Trigonal MgSmPd4In2 from first principles

MgSmPd4In2 was modelled from MgLaPd4In2 (R-3m) by replacing La by Sm.

How was it computed?
PBEsol: plane-wave DFT (VASP), gave the structure
PBEsol+SOC: plane-wave DFT (VASP), at the PBEsol geometry
MACE-MPA-0: machine-learned potential, relaxed for itself

Computing times, on virtual CPUs of a shared Intel Xeon server
Method | k-points | One run
PBEsol (VASP) | 9×9×9 | 4.9 min on 16 CPUs
PBEsol+SOC (VASP) | 9×9×9 | 25 min on 16 CPUs
MACE-MPA-0 | n/a | under 1 s on 1 CPU
One run is the wall time to compute the 8-atom cell from scratch, at fixed geometry with those k-points, plus any analysis of its bands, orbitals and charges, which differs between methods.

PBEsol: Without U the 4f levels lie too near the Fermi level. PBEsol+SOC: Without U the 4f levels lie too near the Fermi level; the spins' axis needn't be the easy one; such a functional's orbital moments tend to be too small, by 30 to 50% in metallic Fe and Co and several times over in CoO; the orbital moments and any gap depend on which of an open shell's states the run finds, which needn't be the lowest. The spins were started parallel, and another order may lie lower.

Where are the atoms?
The crystal is trigonal (R-3m). Its primitive cell in fractional coordinates:
a, b, c = 4.586, 4.586, 8.442 Å; α, β, γ = 105.76°, 90°, 120°
Mg 0.5 0 0.5
Pd 0.8724 0.7447 0.6171
Pd 0.1276 0.2553 0.3829
Pd 0.6084 0.2168 0.8252
Pd 0.3916 0.7832 0.1748
In 0.7555 0.511 0.2666
In 0.2445 0.489 0.7334
Sm 0 0 0

What is known of its stability?
At 0 K, MACE-MPA-0 finds it unstable, with imaginary vibration in a supercell of 64 atoms (down to 34i cm⁻¹).

What does the calculation predict?
Property | PBEsol | PBEsol+SOC | MACE-MPA-0
Formation energy (eV/atom) | −0.644 | n/a | −0.701
Spin moment per atom (μB) | 0.70 | 0.70 | n/a
Volume per atom (Å³) | 18.25 | n/a | 18.76
Bulk modulus (GPa) | n/a | n/a | 92

It has no band gap in PBEsol, and the states at the Fermi level are mainly Sm f.